PbSnCO (R3m)

PbSnCO was built from PbSnCS (R3m; itself made from InP by substitution) by replacing S by O.

Structure relaxed by rev-vdW-DF2 in the program VASP.

Computing times, on virtual CPUs of a shared server
Method | k-points | One run
rev-vdW-DF2 (VASP) | 10×10×10 | 2.5 min on 1 CPU
One run is the wall time to compute the 4-atom cell from scratch, at fixed geometry with those k-points, plus any analysis of its bands, orbitals and charges, which differs between methods.

The cell's proportions changed by 27% as it relaxed. A machine-learned potential finds that this structure, once disturbed, distorts and gains at least 91 meV per atom. The formation energy's elemental references include diamond-cubic C.

Method | Formation energy (eV/atom) | Volume per atom (Å³)
rev-vdW-DF2 | 0.037 | 19.18

It has no band gap in rev-vdW-DF2.

In rev-vdW-DF2 it is unstable against its elements.

{"space_group": "R3m (No. 160, hexagonal axes)", "abc_angstrom": [3.667, 3.667, 19.767], "angles": [90, 90, 120], "sites": [["C", "3a", 0, 0, 0.6414], ["O", "3a", 0, 0, 0.1101], ["Sn", "3a", 0, 0, 0.9997], ["Pb", "3a", 0, 0, 0.4988]]}

Sn has 3 C at 2.17 and 1 O at 2.18 Å; Pb has 1 C at 2.82 and 3 O at 2.38 Å.